Relaxed structures: LiMnSb

One point defect at a time was put into LiMnSb: Sb-on-Mn antisite; Sb vacancy; H interstitial. The perfect cell has 24 atoms. Its lattice was held, and the atoms relaxed.

A neutral Sb-on-Mn antisite in LiMnSb (P4/nmm), 24-atom cell, spin-polarized, relaxed in r2SCAN:
{"group": "I-42m", "cell": {"a": 6.396, "c": 26.449}, "sites": [["Li", "4e", 0, 0, 0.1342], ["Li", "4e", 0, 0, 0.3756], ["Li", "8h", 0, 0.5, 0.1264], ["Mn", "2a", 0, 0, 0], ["Mn", "4c", 0, 0.5, 0], ["Mn", "4d", 0, 0.5, 0.25], ["Mn", "4e", 0, 0, 0.2493], ["Sb", "2b", 0, 0, 0.5], ["Sb", "8i", 0.2276, 0.2276, 0.0651], ["Sb", "8i", 0.2465, 0.2465, 0.3094]]}

A neutral Sb-on-Mn antisite in LiMnSb (P4/nmm), 24-atom cell, spin-polarized, relaxed in PBEsol:
{"group": "I-42m", "cell": {"a": 6.163, "c": 26.195}, "sites": [["Li", "4e", 0, 0, 0.1378], ["Li", "4e", 0, 0, 0.3779], ["Li", "8h", 0, 0.5, 0.1269], ["Mn", "2a", 0, 0, 0], ["Mn", "4c", 0, 0.5, 0], ["Mn", "4d", 0, 0.5, 0.25], ["Mn", "4e", 0, 0, 0.2481], ["Sb", "2b", 0, 0, 0.5], ["Sb", "8i", 0.2198, 0.2198, 0.0644], ["Sb", "8i", 0.2431, 0.2431, 0.308]]}

A neutral Sb vacancy in LiMnSb (P4/nmm), 24-atom cell, spin-polarized, relaxed in r2SCAN:
23
Lattice="-4.5224 4.5224 0 4.5224 4.5224 0 0 -4.5224 -13.2247" pbc="T T T"
Li 2.261 -2.178 -13.166
Li 2.261 2.178 -13.166
Li 0.045 0 -13.135
Li 4.477 0 -13.135
Sb 2.261 0 -11.396
Mn -0.217 0 -10.043
Mn -2.261 2.007 -10.028
Mn 2.261 2.516 -10.028
Mn 0.217 4.522 -10.043
Sb 0 -2.261 -8.403
Sb 0 2.261 -8.403
Li 0.023 0 -6.667
Li 2.261 2.237 -6.663
Li -2.261 2.285 -6.663
Li -0.023 4.522 -6.667
Sb 2.261 4.522 -4.877
Sb -2.261 4.522 -4.849
Mn -0.01 0 -3.264
Mn -2.261 2.253 -3.265
Mn 2.261 2.27 -3.265
Mn 0.01 4.522 -3.264
Sb 0 2.261 -1.641
Sb 0 6.784 -1.641

A neutral Sb vacancy in LiMnSb (P4/nmm), 24-atom cell, spin-polarized, relaxed in PBEsol:
23
Lattice="-4.3581 4.3581 0 4.3581 4.3581 0 0 -4.3581 -13.0976" pbc="T T T"
Li 0.011 0 -12.978
Li -2.179 2.194 -12.971
Li 2.179 2.164 -12.971
Li -0.011 4.358 -12.978
Sb 2.179 0 -11.183
Mn -0.36 0 -9.981
Mn -2.179 1.874 -9.989
Mn 2.179 2.484 -9.989
Mn 0.36 4.358 -9.981
Sb 0 -2.179 -8.397
Sb 0 2.179 -8.397
Li 0.017 0 -6.604
Li -2.179 2.194 -6.606
Li 2.179 2.164 -6.606
Li -0.017 4.358 -6.604
Sb -2.179 4.358 -4.78
Sb 2.179 4.358 -4.801
Mn -0.007 0 -3.223
Mn -2.179 2.172 -3.222
Mn 2.179 2.187 -3.222
Mn 0.007 4.358 -3.223
Sb 0 2.179 -1.65
Sb 0 6.537 -1.65

A neutral H interstitial in LiMnSb (P4/nmm), 24-atom cell, spin-polarized, relaxed in r2SCAN:
25
Lattice="-4.5224 4.5224 0 4.5224 4.5224 0 0 -4.5224 -13.2247" pbc="T T T"
Li 0 -0.002 -13.185
Li -2.24 2.228 -13.18
Li 2.24 2.228 -13.179
Li 0 4.492 -13.164
Sb -2.259 -0.041 -11.458
Sb 2.259 -0.041 -11.458
Mn 0 -0.05 -9.872
Mn -2.264 2.218 -9.868
Mn 2.264 2.218 -9.867
Mn 0 4.475 -9.864
Sb 0 -2.299 -8.277
Sb 0 2.199 -8.278
Li -2.275 2.153 -6.563
Li 2.275 2.153 -6.564
Li 0 4.46 -6.617
Li 0 -0.03 -6.486
Sb -2.179 4.394 -4.842
Sb 2.179 4.394 -4.842
H 0 1.255 -4.446
Mn 0.001 0.057 -3.402
Mn -2.233 2.152 -3.26
Mn 2.232 2.152 -3.259
Mn 0 4.473 -3.175
Sb 0 6.832 -1.725
Sb -0.001 2.2 -1.621
